Computed properties of Mo5Al (C2/m)

The starting structure is a calculated one from the Alexandria database (agm003195644).

How was it computed?
Structure relaxed by r2SCAN in our DFT code. Relaxed separately: the hybrid HSE06 (our DFT code), the machine-learned potential SevenNet-0 and the hybrid HISS (our DFT code).

Computing times, on virtual CPUs of a shared AMD EPYC server
Method | k-points | One run
r2SCAN (our DFT code) | 13×13×7 | 1.6 min on 1 CPU
revTPSS (VASP) | 13×13×7 | not given
OFR2 (VASP) | 13×13×7 | not given
HISS (our DFT code) | 11×11×6 | 41 s on 8 CPUs
HSE06 (our DFT code) | 11×11×6 | 43 s on 8 CPUs
SevenNet-0 | n/a | under 1 s on 1 CPU
One run is the wall time to compute the 6-atom cell from scratch, at fixed geometry with those k-points, plus any analysis of its bands, orbitals and charges, which differs between methods.

HSE06 tends to make a metal's bands too wide and its moments too large, so a GGA is often nearer to measurement. HISS tends to make a metal's bands too wide and its moments too large, so a GGA is often nearer to measurement. HISS is a doubly range-separated hybrid on PBE, with exact exchange only at middle range. The density of states is a broadened average over interpolated bands, and can be 20% or more from the value at the Fermi level itself.

Where are the atoms?
data_Mo5Al
_symmetry_space_group_name_H-M 'C2/m'
_symmetry_Int_Tables_number 12
_cell_length_a 9.87
_cell_length_b 3.148
_cell_length_c 6.312
_cell_angle_alpha 90
_cell_angle_beta 108.86
_cell_angle_gamma 90
loop_
_atom_site_label
_atom_site_fract_x
_atom_site_fract_y
_atom_site_fract_z
Al1 0 0 0.5
Mo1 0 0 0
Mo2 0.3252 0 0.667
Mo3 0.3323 0 0.1612

What is known of its stability?
At 0 K, PBEsol in our DFT code finds no imaginary vibration at the zone centre.

What does the calculation predict?
Property | Method and value
Formation energy (eV/atom) | r2SCAN gives −0.085, HSE06 gives −0.076, SevenNet-0 gives −0.071
Volume per atom (Å³) | r2SCAN gives 15.47, HSE06 gives 15.28, SevenNet-0 gives 15.84, HISS gives 15.19
Bulk modulus (GPa) | r2SCAN gives 235, HSE06 gives 245, SevenNet-0 gives 210
Density of states within 0.4 eV of E_F (states/eV per atom) | r2SCAN gives 0.58, HSE06 gives 0.44, HISS gives 0.40
Shear modulus (GPa) | r2SCAN gives 110, HSE06 gives 120, SevenNet-0 gives 26
Debye temperature from elasticity (K) | r2SCAN gives 464, HSE06 gives 484, SevenNet-0 gives 230

It has no band gap in r2SCAN, and the states at the Fermi level are mainly Mo d. It has none in HISS or HSE06 either.